Relaxed structures: Sc2SeTe2

Biaxial strain was applied to Sc2SeTe2 in the (0001) plane. Positive strain is tensile. The atoms and the rest of the lattice relaxed, so that the only stress is the imposed one.

Sc2SeTe2 (R-3m), relaxed in r2SCAN+rVV10 (our DFT code):
{"group": "R-3m", "cell": {"a": 3.995, "c": 29.792}, "sites": [["Sc", "6c", 0, 0, 0.3904], ["Se", "3a", 0, 0, 0], ["Te", "6c", 0, 0, 0.222]]}

Sc2SeTe2 (R-3m), relaxed in LDA (CP2K):
{"group": "R-3m", "cell": {"a": 3.895, "c": 28.955}, "sites": [["Sc", "6c", 0, 0, 0.3898], ["Se", "3a", 0, 0, 0], ["Te", "6c", 0, 0, 0.22]]}

Sc2SeTe2 (R-3m), +0.8% biaxial strain in the (0001) plane, relaxed in r2SCAN+rVV10 (our DFT code):
{"group": "R-3m", "cell": {"a": 4.027, "c": 29.662}, "sites": [["Sc", "6c", 0, 0, 0.3904], ["Se", "3a", 0, 0, 0], ["Te", "6c", 0, 0, 0.2223]]}

Sc2SeTe2 (R-3m), +0.8% biaxial strain in the (0001) plane, relaxed in rVV10 (our DFT code):
{"group": "R-3m", "cell": {"a": 4.065, "c": 29.717}, "sites": [["Sc", "6c", 0, 0, 0.3909], ["Se", "3a", 0, 0, 0], ["Te", "6c", 0, 0, 0.2212]]}

Sc2SeTe2 (R-3m), +0.8% biaxial strain in the (0001) plane, relaxed in LDA (CP2K):
{"group": "R-3m", "cell": {"a": 3.926, "c": 28.825}, "sites": [["Sc", "6c", 0, 0, 0.3899], ["Se", "3a", 0, 0, 0], ["Te", "6c", 0, 0, 0.2203]]}

Sc2SeTe2 (R-3m), +1.6% biaxial strain in the (0001) plane, relaxed in r2SCAN+rVV10 (our DFT code):
{"group": "R-3m", "cell": {"a": 4.059, "c": 29.53}, "sites": [["Sc", "6c", 0, 0, 0.3905], ["Se", "3a", 0, 0, 0], ["Te", "6c", 0, 0, 0.2226]]}

Sc2SeTe2 (R-3m), +1.6% biaxial strain in the (0001) plane, relaxed in rVV10 (our DFT code):
{"group": "R-3m", "cell": {"a": 4.098, "c": 29.571}, "sites": [["Sc", "6c", 0, 0, 0.391], ["Se", "3a", 0, 0, 0], ["Te", "6c", 0, 0, 0.2214]]}

Sc2SeTe2 (R-3m), +1.6% biaxial strain in the (0001) plane, relaxed in LDA (CP2K):
{"group": "R-3m", "cell": {"a": 3.958, "c": 28.691}, "sites": [["Sc", "6c", 0, 0, 0.39], ["Se", "3a", 0, 0, 0], ["Te", "6c", 0, 0, 0.2205]]}

Sc2SeTe2 (R-3m), +2.4% biaxial strain in the (0001) plane, relaxed in r2SCAN+rVV10 (our DFT code):
{"group": "R-3m", "cell": {"a": 4.091, "c": 29.397}, "sites": [["Sc", "6c", 0, 0, 0.3905], ["Se", "3a", 0, 0, 0], ["Te", "6c", 0, 0, 0.2229]]}

Sc2SeTe2 (R-3m), +2.4% biaxial strain in the (0001) plane, relaxed in rVV10 (our DFT code):
{"group": "R-3m", "cell": {"a": 4.13, "c": 29.423}, "sites": [["Sc", "6c", 0, 0, 0.391], ["Se", "3a", 0, 0, 0], ["Te", "6c", 0, 0, 0.2217]]}

Sc2SeTe2 (R-3m), +2.4% biaxial strain in the (0001) plane, relaxed in LDA (CP2K):
{"group": "R-3m", "cell": {"a": 3.989, "c": 28.558}, "sites": [["Sc", "6c", 0, 0, 0.3901], ["Se", "3a", 0, 0, 0], ["Te", "6c", 0, 0, 0.2208]]}

Sc2SeTe2 (R-3m), +2.4% biaxial strain in the (0001) plane, other dimensions held, relaxed in r2SCAN+rVV10 (our DFT code):
{"group": "R-3m", "cell": {"a": 4.091, "c": 29.79}, "sites": [["Sc", "6c", 0, 0, 0.3901], ["Se", "3a", 0, 0, 0], ["Te", "6c", 0, 0, 0.2239]]}

Sc2SeTe2 (R-3m), +2.4% biaxial strain in the (0001) plane, other dimensions held, relaxed in rVV10 (our DFT code):
{"group": "R-3m", "cell": {"a": 4.13, "c": 29.86}, "sites": [["Sc", "6c", 0, 0, 0.3907], ["Se", "3a", 0, 0, 0], ["Te", "6c", 0, 0, 0.2227]]}

Sc2SeTe2 (R-3m), +2.4% biaxial strain in the (0001) plane, other dimensions held, relaxed in LDA (CP2K):
{"group": "R-3m", "cell": {"a": 3.989, "c": 28.954}, "sites": [["Sc", "6c", 0, 0, 0.3898], ["Se", "3a", 0, 0, 0], ["Te", "6c", 0, 0, 0.2218]]}
